Computed properties of MnPdPtCo (P4mm)

MnPdPtCo was derived from MnFePtNi (P4mm; itself made from NiMn by substitution) by replacing Ni by Co, then replacing Fe by Pd.

The geometry is from PBE (VASP, 500 eV cutoff) under symmetry constraints. Values from the machine-learned potential MACE-MPA-0 and TPSS (VASP) follow a separate relaxation.

Computing times, on virtual CPUs of a shared server
Method | k-points | One run
PBE (VASP) | 12×12×6 | 3.1 min on 1 CPU
TPSS (VASP) | 12×12×6 | 11 min on 8 CPUs
MACE-MPA-0 | n/a | under 1 s on 1 CPU
One run is the wall time to compute the 4-atom cell from scratch, at fixed geometry with those k-points, plus any analysis of its bands, orbitals and charges, which differs between methods.

PBE: This metal's shear constants change too much with the k-mesh or smearing to give. The formation energy's elemental references include antiferromagnetic fcc Mn. Bulk MnPdPtCo was computed with parallel spins. At its relaxed geometry under PBE, the lower of two antiparallel starts ends within 15 meV per magnetic atom, so the true order is left open.

Property | Method and value
Formation energy (eV/atom) | PBE gives −0.049, MACE-MPA-0 gives −0.073, TPSS gives −0.058
Spin moment per atom (μB) | PBE gives 1.42, TPSS gives 1.39
Volume per atom (Å³) | PBE gives 13.94, MACE-MPA-0 gives 14.04, TPSS gives 13.59
Bulk modulus (GPa) | PBE gives 134, MACE-MPA-0 gives 153

It has no band gap in PBE, and the states at the Fermi level are mainly Co d, Mn d and Pt d. PBE in the program Quantum ESPRESSO has no result, as it relaxes the crystal to another structure.

At 0 K, PBE finds no imaginary vibration at the zone centre, though MACE-MPA-0 finds it unstable, with imaginary vibration in a supercell of 64 atoms (down to 30i cm⁻¹).

The crystal is tetragonal (P4mm). Its primitive cell in POSCAR format:
MnPdPtCo
1.0
2.8948 0 0
0 2.8948 0
0 0 6.654
Mn Pd Co Pt
1 1 1 1
Direct
0 0 0.9803
0 0 0.526
0.5 0.5 0.7681
0.5 0.5 0.2256